Relaxed structures: Ca4SeTe3

In Ca4SeTe3, every Ca atom was replaced by Mg or Sr. Each began in the structure of Ca4SeTe3, and the atoms and the lattice relaxed within its symmetry.

Ca4SeTe3 (Cmmm), relaxed in LDA (Quantum ESPRESSO):
{"group": "Cmmm", "cell": {"a": 8.644, "b": 12.215, "c": 4.317}, "sites": [["Ca", "4g", 0.2388, 0, 0], ["Ca", "4j", 0, 0.2439, 0.5], ["Se", "2d", 0, 0, 0.5], ["Te", "2c", 0, 0.5, 0.5], ["Te", "4e", 0.25, 0.25, 0]]}

Ca4SeTe3 (Cmmm), relaxed in mBEEF (VASP):
{"group": "Cmmm", "cell": {"a": 8.95, "b": 12.657, "c": 4.497}, "sites": [["Ca", "4g", 0.2414, 0, 0], ["Ca", "4j", 0, 0.2436, 0.5], ["Se", "2d", 0, 0, 0.5], ["Te", "2c", 0, 0.5, 0.5], ["Te", "4e", 0.25, 0.25, 0]]}

Mg4SeTe3 (Cmmm), relaxed in r2SCAN (VASP):
{"group": "Cmmm", "cell": {"a": 8.252, "b": 11.651, "c": 4.127}, "sites": [["Mg", "4g", 0.2396, 0, 0], ["Mg", "4j", 0, 0.2436, 0.5], ["Se", "2d", 0, 0, 0.5], ["Te", "2c", 0, 0.5, 0.5], ["Te", "4e", 0.25, 0.25, 0]]}

Mg4SeTe3 (Cmmm), relaxed in PBEsol (VASP):
{"group": "Cmmm", "cell": {"a": 8.204, "b": 11.585, "c": 4.105}, "sites": [["Mg", "4g", 0.2391, 0, 0], ["Mg", "4j", 0, 0.2436, 0.5], ["Se", "2d", 0, 0, 0.5], ["Te", "2c", 0, 0.5, 0.5], ["Te", "4e", 0.25, 0.25, 0]]}

Mg4SeTe3 (Cmmm), relaxed in LDA (Quantum ESPRESSO):
{"group": "Cmmm", "cell": {"a": 8.123, "b": 11.471, "c": 4.065}, "sites": [["Mg", "4g", 0.2392, 0, 0], ["Mg", "4j", 0, 0.2436, 0.5], ["Se", "2d", 0, 0, 0.5], ["Te", "2c", 0, 0.5, 0.5], ["Te", "4e", 0.25, 0.25, 0]]}

Mg4SeTe3 (Cmmm), relaxed in mBEEF (VASP):
{"group": "Cmmm", "cell": {"a": 8.225, "b": 11.611, "c": 4.113}, "sites": [["Mg", "4g", 0.2396, 0, 0], ["Mg", "4j", 0, 0.2437, 0.5], ["Se", "2d", 0, 0, 0.5], ["Te", "2c", 0, 0.5, 0.5], ["Te", "4e", 0.25, 0.25, 0]]}

Sr4SeTe3 (Cmmm), relaxed in LDA (Quantum ESPRESSO):
{"group": "Cmmm", "cell": {"a": 9.096, "b": 12.855, "c": 4.542}, "sites": [["Se", "2d", 0, 0, 0.5], ["Sr", "4g", 0.2396, 0, 0], ["Sr", "4j", 0, 0.2444, 0.5], ["Te", "2c", 0, 0.5, 0.5], ["Te", "4e", 0.25, 0.25, 0]]}

Sr4SeTe3 (Cmmm), relaxed in mBEEF (VASP):
{"group": "Cmmm", "cell": {"a": 9.402, "b": 13.286, "c": 4.695}, "sites": [["Se", "2d", 0, 0, 0.5], ["Sr", "4g", 0.2403, 0, 0], ["Sr", "4j", 0, 0.2447, 0.5], ["Te", "2c", 0, 0.5, 0.5], ["Te", "4e", 0.25, 0.25, 0]]}

Sr4SeTe3 (Cmmm), held on the lattice of Ca4SeTe3, relaxed in r2SCAN (VASP):
{"group": "Cmmm", "cell": {"a": 8.89, "b": 12.563, "c": 4.44}, "sites": [["Se", "2d", 0, 0, 0.5], ["Sr", "4g", 0.239, 0, 0], ["Sr", "4j", 0, 0.2442, 0.5], ["Te", "2c", 0, 0.5, 0.5], ["Te", "4e", 0.25, 0.25, 0]]}

Sr4SeTe3 (Cmmm), held on the lattice of Ca4SeTe3, relaxed in LDA (Quantum ESPRESSO):
{"group": "Cmmm", "cell": {"a": 8.644, "b": 12.216, "c": 4.318}, "sites": [["Se", "2d", 0, 0, 0.5], ["Sr", "4g", 0.2387, 0, 0], ["Sr", "4j", 0, 0.2441, 0.5], ["Te", "2c", 0, 0.5, 0.5], ["Te", "4e", 0.25, 0.25, 0]]}

Sr4SeTe3 (Cmmm), held on the lattice of Ca4SeTe3, relaxed in mBEEF (VASP):
{"group": "Cmmm", "cell": {"a": 8.95, "b": 12.657, "c": 4.497}, "sites": [["Se", "2d", 0, 0, 0.5], ["Sr", "4g", 0.2394, 0, 0], ["Sr", "4j", 0, 0.2443, 0.5], ["Te", "2c", 0, 0.5, 0.5], ["Te", "4e", 0.25, 0.25, 0]]}
